Tetragonal CsNa3V2F12 from first principles

The starting structure is that of RbK3Mn2F12 (P-4m2), with Mn replaced by V, K replaced by Na, and Rb replaced by Cs.

Method
VASP relaxed the atoms and the lattice in PBE+U, with PBE PAW potentials (F, Na_pv, V_pv, Cs_sv), a 520 eV cutoff, Gaussian smearing of 0.05 eV, U = 3.25 eV on V d and 4×4×3 k-points along the computed cell's own vectors. r2SCAN was run once at that geometry, with no U, from the same starting spins. The spins are collinear and spin–orbit coupling is left out, so no moment has an orbital part. An atom's moment is the part within a sphere round it, so the atoms' moments needn't add up to the cell's. In a test, such moments on V to Ni lay typically 0.2 to 0.4 μB from measured ordered moments. In a test, a search of spin orders like the one below ended with antiparallel spins for three in four known antiferromagnets, and with parallel ones for seven in eight ferromagnets.

Computing times, on virtual CPUs of a shared Intel Xeon server
Method | k-points | Work | Runs | Total CPU time
PBE+U (VASP) | 4×4×3 | 1 cell of 18 atoms, relaxed | 4 | 40 min
r2SCAN (VASP) | 4×4×3 | 1 cell of 18 atoms, fixed geometry | 1 | 38 min
A total includes any relaxation, mostly from another method's geometry, and further runs for band edges, spin states, other properties or references, whose cells and meshes can differ.

A machine-learned potential finds that the relaxed structure, once disturbed, distorts and gains about 74 meV per atom or more. The PBE+U formation energy is against the pure elements, each relaxed by the same method but with no U on V. It includes the fitted corrections of Wang et al. (2021) that the Materials Project uses: −0.462 eV for each F and −1.700 eV for each V. In a test on known compounds, such values lay typically 0.05 eV per atom from measured enthalpies, and over 0.18 in one case of ten. It doesn't show whether the crystal is stable against other compounds.

Structure
The crystal is tetragonal, P-4m2 (No. 115), with a = 6.083 Å, c = 7.796 Å. These and the sites are of the conventional cell, and the computed one has 18 atoms.

Element | Site | Position | Spin moment in PBE+U (μB) | Spin moment in r2SCAN (μB)
F | 2g | 0, 1/2, 0.4539 | −0.02 | −0.02
F | 2g | 1/2, 0, 0.0170 | −0.03 | −0.04
F | 8l | 0.2172, 0.2752, 0.2158 | 0.01 | 0.01
Na | 1a | 0, 0, 0 | 0.00 | 0.00
Na | 1b | 1/2, 1/2, 0 | 0.00 | 0.00
Na | 1d | 0, 0, 1/2 | 0.00 | 0.00
V | 2g | 0, 1/2, 0.2142 | 0.98 | 0.96
Cs | 1c | 1/2, 1/2, 1/2 | 0.00 | 0.00

Results
Property | Method and value
Net spin moment of the 18-atom cell | PBE+U gives 2.00 μB, r2SCAN gives 2.00 μB
Formation energy | PBE+U gives −3.039 eV/atom
Volume | PBE+U gives 16.03 Å³ per atom

In PBE+U the state given has parallel spins, and a gap at the computed k-points. Its spins started with sizes of 3 μB on V. The crystal was first relaxed from a start with parallel spins, and one other pattern of signs was then tried at that geometry. The first state is the one given. The other had antiparallel spins that cancel, and lay within 1 meV per atom of V of it, above or below. So small a difference leaves the true order open. The relaxation kept the symmetry of the atoms and their starting spins. Any distortions of under 0.02 Å were then averaged out.